Relaxed structures: Ba3NiO4

In Ba3NiO4, one Ni atom in 4 was replaced by Ti or Cd. All runs used one cell of 32 atoms, in which the atoms and the lattice relaxed.

Ti substituting for Ni in Ba3NiO4 (R-3c), 1 in 4, spin-polarized, relaxed in r2SCAN:
{"group": "R32", "cell": {"a": 7.867, "c": 33.448}, "sites": [["Ba", "9d", 0, 0.5874, 0], ["Ba", "9e", 0, 0.5721, 0.5], ["Ba", "18f", 0.0054, 0.4164, 0.7471], ["Ni", "3a", 0, 0, 0], ["Ni", "6c", 0, 0, 0.2508], ["O", "6c", 0, 0, 0.1267], ["O", "6c", 0, 0, 0.3747], ["O", "9d", 0, 0.2361, 0], ["O", "9e", 0, 0.2284, 0.5], ["O", "18f", 0.0038, 0.7671, 0.2484], ["Ti", "3b", 0, 0, 0.5]]}

Ti substituting for Ni in Ba3NiO4 (R-3c), 1 in 4, spin-polarized, relaxed in PBEsol:
{"group": "R32", "cell": {"a": 7.778, "c": 33.107}, "sites": [["Ba", "9d", 0, 0.5873, 0], ["Ba", "9e", 0, 0.5723, 0.5], ["Ba", "18f", 0.0057, 0.4155, 0.747], ["Ni", "3a", 0, 0, 0], ["Ni", "6c", 0, 0, 0.2487], ["O", "6c", 0, 0, 0.1262], ["O", "6c", 0, 0, 0.3744], ["O", "9d", 0, 0.237, 0], ["O", "9e", 0, 0.2299, 0.5], ["O", "18f", 0.0034, 0.7654, 0.2488], ["Ti", "3b", 0, 0, 0.5]]}

Ti substituting for Ni in Ba3NiO4 (R-3c), 1 in 4, spin-polarized, relaxed in HSE06:
{"group": "R32", "cell": {"a": 7.853, "c": 33.743}, "sites": [["Ba", "9d", 0, 0.573, 0], ["Ba", "9e", 0, 0.5834, 0.5], ["Ba", "18f", 0.0017, 0.4201, 0.7511], ["Ni", "3b", 0, 0, 0.5], ["Ni", "6c", 0, 0, 0.2482], ["O", "6c", 0, 0, 0.1282], ["O", "6c", 0, 0, 0.3736], ["O", "9d", 0, 0.2312, 0], ["O", "9e", 0, 0.2321, 0.5], ["O", "18f", 0.0006, 0.7672, 0.7491], ["Ti", "3a", 0, 0, 0]]}

Cd substituting for Ni in Ba3NiO4 (R-3c), 1 in 4, spin-polarized, relaxed in r2SCAN:
{"group": "R32", "cell": {"a": 7.914, "c": 33.182}, "sites": [["Ba", "9d", 0, 0.5831, 0], ["Ba", "9e", 0, 0.5847, 0.5], ["Ba", "18f", 0.0089, 0.4174, 0.7487], ["Cd", "3b", 0, 0, 0.5], ["Ni", "3a", 0, 0, 0], ["Ni", "6c", 0, 0, 0.2479], ["O", "6c", 0, 0, 0.1216], ["O", "6c", 0, 0, 0.3752], ["O", "9d", 0, 0.2298, 0], ["O", "9e", 0, 0.2614, 0.5], ["O", "18f", 0, 0.7691, 0.2511]]}

Cd substituting for Ni in Ba3NiO4 (R-3c), 1 in 4, spin-polarized, relaxed in PBEsol:
{"group": "R32", "cell": {"a": 7.822, "c": 32.843}, "sites": [["Ba", "9d", 0, 0.5837, 0], ["Ba", "9e", 0, 0.5851, 0.5], ["Ba", "18f", 0.0087, 0.4166, 0.7489], ["Cd", "3b", 0, 0, 0.5], ["Ni", "3a", 0, 0, 0], ["Ni", "6c", 0, 0, 0.2506], ["O", "6c", 0, 0, 0.1213], ["O", "6c", 0, 0, 0.3757], ["O", "9d", 0, 0.2318, 0], ["O", "9e", 0, 0.2631, 0.5], ["O", "18f", 0.0013, 0.7686, 0.2506]]}

Cd substituting for Ni in Ba3NiO4 (R-3c), 1 in 4, spin-polarized, relaxed in HSE06:
{"group": "R32", "cell": {"a": 7.918, "c": 33.113}, "sites": [["Ba", "9d", 0, 0.5838, 0], ["Ba", "9e", 0, 0.5823, 0.5], ["Ba", "18f", 0.0085, 0.4179, 0.2486], ["Cd", "3a", 0, 0, 0], ["Ni", "3b", 0, 0, 0.5], ["Ni", "6c", 0, 0, 0.2522], ["O", "6c", 0, 0, 0.1249], ["O", "6c", 0, 0, 0.3783], ["O", "9d", 0, 0.2607, 0], ["O", "9e", 0, 0.2305, 0.5], ["O", "18f", 0.0002, 0.7686, 0.249]]}
